Relaxed structures: Cu4SnSiO8

In Cu4SnSiO8, every Cu atom was replaced by Mg or Cd. Each began in the structure of Cu4SnSiO8, and the atoms and the lattice relaxed within its symmetry.

Cu4SnSiO8 (P2/m), unstable to distortion according to a learned potential, relaxed in PBEsol (SIESTA):
{"group": "P2/m", "cell": {"a": 5.057, "b": 2.927, "c": 9.602, "beta": 93.79}, "sites": [["Cu", "2n", 0.0323, 0.5, 0.3059], ["Cu", "2n", 0.4745, 0.5, 0.7723], ["O", "2m", 0.1815, 0, 0.8011], ["O", "2m", 0.2914, 0, 0.3444], ["O", "2n", 0.2564, 0.5, 0.0731], ["O", "2n", 0.3165, 0.5, 0.5695], ["Si", "1g", 0.5, 0, 0.5], ["Sn", "1a", 0, 0, 0]]}

Mg4SnSiO8 (P2/m), relaxed in PBEsol (SIESTA) (doubtful: the result may have an error that comes from the set-up or the analysis):
{"group": "P2/m", "cell": {"a": 5.165, "b": 2.979, "c": 9.164, "beta": 93.22}, "sites": [["Mg", "2n", 0.0634, 0.5, 0.3283], ["Mg", "2n", 0.4371, 0.5, 0.7882], ["O", "2m", 0.1569, 0, 0.793], ["O", "2m", 0.352, 0, 0.3258], ["O", "2n", 0.2551, 0.5, 0.0667], ["O", "2n", 0.2824, 0.5, 0.5481], ["Si", "1g", 0.5, 0, 0.5], ["Sn", "1a", 0, 0, 0]]}

Cd4SnSiO8 (P2/m), unstable to distortion according to a learned potential, relaxed in PBE (VASP) (doubtful: the result may have an error that comes from the set-up or the analysis):
{"group": "P2/m", "cell": {"a": 5.606, "b": 3.114, "c": 9.919, "beta": 92.22}, "sites": [["Cd", "2n", 0.0589, 0.5, 0.3386], ["Cd", "2n", 0.4403, 0.5, 0.8093], ["O", "2m", 0.1298, 0, 0.8046], ["O", "2m", 0.3784, 0, 0.3354], ["O", "2n", 0.2411, 0.5, 0.0454], ["O", "2n", 0.2965, 0.5, 0.5406], ["Si", "1g", 0.5, 0, 0.5], ["Sn", "1a", 0, 0, 0]]}

Cd4SnSiO8 (P2/m), unstable to distortion according to a learned potential, relaxed in PBEsol (SIESTA) (doubtful: the result may have an error that comes from the set-up or the analysis):
{"group": "P2/m", "cell": {"a": 5.564, "b": 3.091, "c": 9.635, "beta": 91.52}, "sites": [["Cd", "2n", 0.064, 0.5, 0.3382], ["Cd", "2n", 0.4349, 0.5, 0.8099], ["O", "2m", 0.1278, 0, 0.7991], ["O", "2m", 0.376, 0, 0.331], ["O", "2n", 0.2476, 0.5, 0.0417], ["O", "2n", 0.2974, 0.5, 0.5437], ["Si", "1g", 0.5, 0, 0.5], ["Sn", "1a", 0, 0, 0]]}

Cd4SnSiO8 (P2/m), held on the lattice of Cu4SnSiO8, relaxed in PBE (VASP) (doubtful: the result may have an error that comes from the set-up or the analysis):
{"group": "P2/m", "cell": {"a": 5.18, "b": 2.934, "c": 9.902, "beta": 95.92}, "sites": [["Cd", "2n", 0.0479, 0.5, 0.34], ["Cd", "2n", 0.4444, 0.5, 0.805], ["O", "2m", 0.1232, 0, 0.8095], ["O", "2m", 0.3769, 0, 0.3334], ["O", "2n", 0.2589, 0.5, 0.0392], ["O", "2n", 0.29, 0.5, 0.5372], ["Si", "1g", 0.5, 0, 0.5], ["Sn", "1a", 0, 0, 0]]}

Cd4SnSiO8 (P2/m), held on the lattice of Cu4SnSiO8, relaxed in PBEsol (SIESTA) (doubtful: the result may have an error that comes from the set-up or the analysis):
{"group": "P2/m", "cell": {"a": 5.057, "b": 2.927, "c": 9.599, "beta": 93.77}, "sites": [["Cd", "2n", 0.0551, 0.5, 0.3394], ["Cd", "2n", 0.4412, 0.5, 0.8078], ["O", "2m", 0.1211, 0, 0.8037], ["O", "2m", 0.378, 0, 0.3306], ["O", "2n", 0.2646, 0.5, 0.0349], ["O", "2n", 0.2898, 0.5, 0.5406], ["Si", "1g", 0.5, 0, 0.5], ["Sn", "1a", 0, 0, 0]]}
